Relaxed structures: MnNiO3

Films of MnNiO3 with (0001) faces were cut to different thicknesses. Each has the bulk's composition, and bare surfaces. The in-plane lattice was held at the bulk's, and all atoms relaxed.

The (0001) surface of MnNiO3 (R-3), 4.6 Å film, spin-polarized, not the ground state, relaxed in PBE (Quantum ESPRESSO):
10
Lattice="4.958 0 0 -2.479 4.2937 0 0 0 17.0424" pbc="T T F"
Ni 0 2.862 7.028
O 3.37 0.113 7.466
O 0.891 1.319 7.466
O 3.175 2.862 7.466
Mn 0 0 8.521
Mn 2.479 1.431 8.521
O 1.588 0.113 9.577
O 4.067 1.319 9.577
O 1.783 2.862 9.577
Ni 0 2.862 10.014

The (0001) surface of MnNiO3 (R-3), 9.1 Å film, spin-polarized, not the ground state, relaxed in PBE (Quantum ESPRESSO) (doubtful):
20
Lattice="4.958 0 0 -2.479 4.2937 0 0 0 21.5971" pbc="T T F"
Ni 0 2.862 7.033
O 3.351 0.133 7.466
O 0.919 1.326 7.466
O 3.168 2.835 7.466
Mn 0 0 8.432
Mn 2.479 1.431 8.576
O 1.542 0.071 9.601
O 4.125 1.3 9.601
O 1.769 2.923 9.601
Ni 0 2.862 10.544
Ni 0 0 11.053
O 0.833 1.562 11.996
O -1.542 2.792 11.996
O 0.71 4.234 11.996
Mn 2.479 1.431 13.021
Mn 0 2.862 13.166
O 1.79 0.027 14.131
O 4.039 1.537 14.131
O 1.607 2.73 14.131
Ni 0 0 14.564

The (0001) surface of MnNiO3 (R-3), 13.7 Å film, spin-polarized, not the ground state, relaxed in PBE (Quantum ESPRESSO) (doubtful):
30
Lattice="4.958 0 0 -2.479 4.2937 0 0 0 26.1519" pbc="T T F"
Ni 0 2.862 7.03
O 3.351 0.132 7.466
O 0.918 1.326 7.466
O 3.168 2.836 7.466
Mn 0 0 8.432
Mn 2.479 1.431 8.573
O 1.543 0.073 9.603
O 4.123 1.3 9.603
O 1.771 2.921 9.603
Ni 0 2.862 10.548
Ni 0 0 11.053
O 0.817 1.567 12
O -1.53 2.802 12
O 0.713 4.218 12
Mn 2.479 1.431 12.947
Mn 0 2.862 13.205
O 1.766 0.076 14.152
O 4.009 1.491 14.152
O 1.662 2.726 14.152
Ni 0 0 15.099
Ni 2.479 1.431 15.604
O 0.708 1.373 16.549
O -1.644 2.994 16.549
O 0.936 4.221 16.549
Mn 0 2.862 17.579
Mn 0 0 17.72
O -0.689 1.458 18.686
O 1.561 2.968 18.686
O -0.872 4.162 18.686
Ni 2.479 1.431 19.122

The (0001) surface of MnNiO3 (R-3), 18.2 Å film, spin-polarized, not the ground state, relaxed in PBE (Quantum ESPRESSO) (doubtful):
40
Lattice="4.958 0 0 -2.479 4.2937 0 0 0 30.7066" pbc="T T F"
Ni 0 2.862 7.032
O 3.351 0.132 7.466
O 0.918 1.326 7.466
O 3.168 2.836 7.466
Mn 0 0 8.433
Mn 2.479 1.431 8.574
O 1.543 0.073 9.603
O 4.124 1.3 9.603
O 1.771 2.921 9.603
Ni 0 2.862 10.547
Ni 0 0 11.052
O 0.818 1.567 12
O -1.531 2.802 12
O 0.713 4.219 12
Mn 2.479 1.431 12.949
Mn 0 2.862 13.203
O 1.768 0.074 14.154
O 4.01 1.494 14.154
O 1.66 2.726 14.154
Ni 0 0 15.102
Ni 2.479 1.431 15.604
O 0.711 1.357 16.553
O -1.66 2.999 16.553
O 0.948 4.231 16.553
Mn 0 2.862 17.504
Mn 0 0 17.758
O -0.713 1.506 18.707
O 1.531 2.923 18.707
O -0.818 4.158 18.707
Ni 2.479 1.431 19.655
Ni 0 2.862 20.16
O 3.313 0.132 21.104
O 0.936 1.358 21.104
O 3.187 2.804 21.104
Mn 0 0 22.133
Mn 2.479 1.431 22.274
O 1.561 0.106 23.241
O 4.086 1.299 23.241
O 1.79 2.889 23.241
Ni 0 2.862 23.675
